Tetragonal HfTa5Mo4 from first principles

The starting structure is a calculated one from the Alexandria database (agm006120695).

The geometry is from r2SCAN (our DFT code, 500 eV cutoff) under symmetry constraints. Single-point runs followed with the hybrid HSE06 (our DFT code). Values from PBEsol (our DFT code) and the machine-learned potential SevenNet-l3i5 follow a separate relaxation.

Computing times, on virtual CPUs of a shared AMD EPYC server
Method | k-points | One run
r2SCAN (our DFT code) | 11×11×2 | 53 s on 1 CPU
r2SCAN (VASP) | 11×11×2 | not given
PBEsol (our DFT code) | 11×11×2 | 36 s on 1 CPU
MS-PBEl (VASP) | 11×11×2 | not given
r2SCAN+rVV10 (our DFT code) | 11×11×2 | 40 s on 1 CPU
HSE06 (our DFT code) | 10×10×2 | 39 s on 8 CPUs
HSE12 (our DFT code) | 10×10×2 | 44 s on 8 CPUs
SevenNet-l3i5 | n/a | under 1 s on 1 CPU
One run is the wall time to compute the 10-atom cell from scratch, at fixed geometry with those k-points, plus any analysis of its bands, orbitals and charges, which differs between methods.

HSE06 tends to make a metal's bands too wide and its moments too large, so a GGA is often nearer to measurement. The density of states is a broadened average over interpolated bands, and can be 20% or more from the value at the Fermi level itself.

The crystal is tetragonal (P4/mmm). Its primitive cell in extended XYZ format, in Å:
10
Lattice="3.2375 0 0 0 3.2375 0 0 0 16.5194" pbc="T T T"
Mo 0 0 3.433
Mo 0 0 13.086
Mo 0 0 6.665
Mo 0 0 9.854
Hf 0 0 0
Ta 1.619 1.619 8.26
Ta 1.619 1.619 1.943
Ta 1.619 1.619 14.577
Ta 1.619 1.619 5.069
Ta 1.619 1.619 11.45

Property | r2SCAN | HSE06 | PBEsol | SevenNet-l3i5
Formation energy (eV/atom) | −0.125 | n/a | −0.122 | −0.171
Volume per atom (Å³) | 17.31 | n/a | 16.93 | 17.57
Bulk modulus (GPa) | n/a | n/a | 211 | 191
Density of states at E_F (states/eV per atom) | 0.89 | 0.76 | 0.91 | n/a
Shear modulus (GPa) | n/a | n/a | 70 | 39
Debye temperature from elasticity (K) | n/a | n/a | 288 | 217
Highest phonon at Γ (cm⁻¹) | n/a | n/a | 243 | 199

It has no band gap in r2SCAN, and the states at the Fermi level are mainly Ta d and Mo d. It has none in HSE06 or HSE12 either.

At 0 K, PBEsol finds no imaginary vibration at the zone centre.